Relaxed structures: Ag2CuSn

Biaxial strain was applied to Ag2CuSn in the (010) plane. Positive strain is tensile. Indices refer to the conventional cell of the ordered crystal (P21/m). The atoms and the rest of the lattice relaxed, so that the only stress is the imposed one.

Ag2CuSn (P21/m), -0.75% biaxial strain in the (010) plane, relaxed in r2SCAN (VASP):
{"group": "P2_1/m", "cell": {"a": 4.873, "b": 4.603, "c": 6.138, "beta": 90.03}, "sites": [["Ag", "2e", 0.1835, 0.75, 0.9997], ["Ag", "2e", 0.3162, 0.25, 0.7368], ["Cu", "2e", 0.1584, 0.75, 0.4983], ["Sn", "2e", 0.3111, 0.25, 0.2712]]}

Ag2CuSn (P21/m), -0.75% biaxial strain in the (010) plane, relaxed in PBEsol (VASP):
{"group": "P2_1/m", "cell": {"a": 4.852, "b": 4.586, "c": 5.994, "beta": 90.34}, "sites": [["Ag", "2e", 0.1806, 0.75, 0.0008], ["Ag", "2e", 0.3153, 0.25, 0.74], ["Cu", "2e", 0.1576, 0.75, 0.4997], ["Sn", "2e", 0.317, 0.25, 0.2695]]}

Ag2CuSn (P21/m), -1.5% biaxial strain in the (010) plane, relaxed in r2SCAN (VASP):
{"group": "P2_1/m", "cell": {"a": 4.836, "b": 4.643, "c": 6.092, "beta": 90.03}, "sites": [["Ag", "2e", 0.1834, 0.75, 0.9997], ["Ag", "2e", 0.316, 0.25, 0.7376], ["Cu", "2e", 0.1609, 0.75, 0.4988], ["Sn", "2e", 0.3115, 0.25, 0.2706]]}

Ag2CuSn (P21/m), -1.5% biaxial strain in the (010) plane, relaxed in PBEsol (VASP):
{"group": "P2_1/m", "cell": {"a": 4.815, "b": 4.627, "c": 5.949, "beta": 90.34}, "sites": [["Ag", "2e", 0.1804, 0.75, 0.0004], ["Ag", "2e", 0.3158, 0.25, 0.7408], ["Cu", "2e", 0.1601, 0.75, 0.4994], ["Sn", "2e", 0.3169, 0.25, 0.269]]}

Ag2CuSn (P21/m), -2.25% biaxial strain in the (010) plane, relaxed in r2SCAN (VASP):
{"group": "P2_1/m", "cell": {"a": 4.8, "b": 4.688, "c": 6.046, "beta": 90.03}, "sites": [["Ag", "2e", 0.1838, 0.75, 0.9996], ["Ag", "2e", 0.3153, 0.25, 0.7385], ["Cu", "2e", 0.1653, 0.75, 0.499], ["Sn", "2e", 0.3107, 0.25, 0.2701]]}

Ag2CuSn (P21/m), -2.25% biaxial strain in the (010) plane, relaxed in PBEsol (VASP):
{"group": "P2_1/m", "cell": {"a": 4.778, "b": 4.674, "c": 5.904, "beta": 90.34}, "sites": [["Ag", "2e", 0.1808, 0.75, 0.0003], ["Ag", "2e", 0.3155, 0.25, 0.7415], ["Cu", "2e", 0.1634, 0.75, 0.4992], ["Sn", "2e", 0.3161, 0.25, 0.2684]]}

Ag2CuSn (P21/m), -2.25% biaxial strain in the (010) plane, other dimensions held, relaxed in r2SCAN (VASP):
{"group": "P2_1/m", "cell": {"a": 4.8, "b": 4.565, "c": 6.046, "beta": 90.03}, "sites": [["Ag", "2e", 0.1845, 0.75, 0], ["Ag", "2e", 0.3153, 0.25, 0.7374], ["Cu", "2e", 0.1615, 0.75, 0.4996], ["Sn", "2e", 0.3114, 0.25, 0.2706]]}

Ag2CuSn (P21/m), -2.25% biaxial strain in the (010) plane, other dimensions held, relaxed in PBEsol (VASP):
{"group": "P2_1/m", "cell": {"a": 4.778, "b": 4.547, "c": 5.904, "beta": 90.34}, "sites": [["Ag", "2e", 0.1814, 0.75, 0.0007], ["Ag", "2e", 0.3154, 0.25, 0.7403], ["Cu", "2e", 0.1606, 0.75, 0.4999], ["Sn", "2e", 0.3165, 0.25, 0.269]]}
